Relaxed structures: BaCa3S4

In BaCa3S4, every S atom was replaced by O, Se or Te. Each began in the structure of BaCa3S4, and the atoms and the lattice relaxed within its symmetry.

BaCa3O4 (Cmmm), relaxed in r2SCAN:
{"group": "Cmmm", "cell": {"a": 7.108, "b": 10.015, "c": 3.522}, "sites": [["Ba", "2a", 0, 0, 0], ["Ca", "2b", 0, 0.5, 0], ["Ca", "4f", 0.25, 0.25, 0.5], ["O", "4h", 0.2277, 0.5, 0.5], ["O", "4i", 0, 0.2598, 0]]}

BaCa3O4 (Cmmm), relaxed in r2SCAN+rVV10:
{"group": "Cmmm", "cell": {"a": 7.085, "b": 9.98, "c": 3.508}, "sites": [["Ba", "2a", 0, 0, 0], ["Ca", "2b", 0, 0.5, 0], ["Ca", "4f", 0.25, 0.25, 0.5], ["O", "4h", 0.2275, 0.5, 0.5], ["O", "4i", 0, 0.2599, 0]]}

BaCa3Se4 (Cmmm), relaxed in r2SCAN:
{"group": "Cmmm", "cell": {"a": 8.686, "b": 12.26, "c": 4.328}, "sites": [["Ba", "2a", 0, 0, 0], ["Ca", "2b", 0, 0.5, 0], ["Ca", "4f", 0.25, 0.25, 0.5], ["Se", "4h", 0.2314, 0.5, 0.5], ["Se", "4i", 0, 0.259, 0]]}

BaCa3Se4 (Cmmm), relaxed in r2SCAN+rVV10:
{"group": "Cmmm", "cell": {"a": 8.645, "b": 12.201, "c": 4.306}, "sites": [["Ba", "2a", 0, 0, 0], ["Ca", "2b", 0, 0.5, 0], ["Ca", "4f", 0.25, 0.25, 0.5], ["Se", "4h", 0.2313, 0.5, 0.5], ["Se", "4i", 0, 0.2591, 0]]}

BaCa3Te4 (Cmmm), relaxed in r2SCAN:
{"group": "Cmmm", "cell": {"a": 9.296, "b": 13.127, "c": 4.637}, "sites": [["Ba", "2a", 0, 0, 0], ["Ca", "2b", 0, 0.5, 0], ["Ca", "4f", 0.25, 0.25, 0.5], ["Te", "4h", 0.2324, 0.5, 0.5], ["Te", "4i", 0, 0.2587, 0]]}

BaCa3Te4 (Cmmm), relaxed in r2SCAN+rVV10:
{"group": "Cmmm", "cell": {"a": 9.244, "b": 13.053, "c": 4.61}, "sites": [["Ba", "2a", 0, 0, 0], ["Ca", "2b", 0, 0.5, 0], ["Ca", "4f", 0.25, 0.25, 0.5], ["Te", "4h", 0.2324, 0.5, 0.5], ["Te", "4i", 0, 0.2587, 0]]}

BaCa3Se4 (Cmmm), held on the lattice of BaCa3S4, relaxed in r2SCAN:
{"group": "Cmmm", "cell": {"a": 8.359, "b": 11.795, "c": 4.16}, "sites": [["Ba", "2a", 0, 0, 0], ["Ca", "2b", 0, 0.5, 0], ["Ca", "4f", 0.25, 0.25, 0.5], ["Se", "4h", 0.2301, 0.5, 0.5], ["Se", "4i", 0, 0.2596, 0]]}

BaCa3Se4 (Cmmm), held on the lattice of BaCa3S4, relaxed in r2SCAN+rVV10:
{"group": "Cmmm", "cell": {"a": 8.326, "b": 11.745, "c": 4.142}, "sites": [["Ba", "2a", 0, 0, 0], ["Ca", "2b", 0, 0.5, 0], ["Ca", "4f", 0.25, 0.25, 0.5], ["Se", "4h", 0.23, 0.5, 0.5], ["Se", "4i", 0, 0.2596, 0]]}
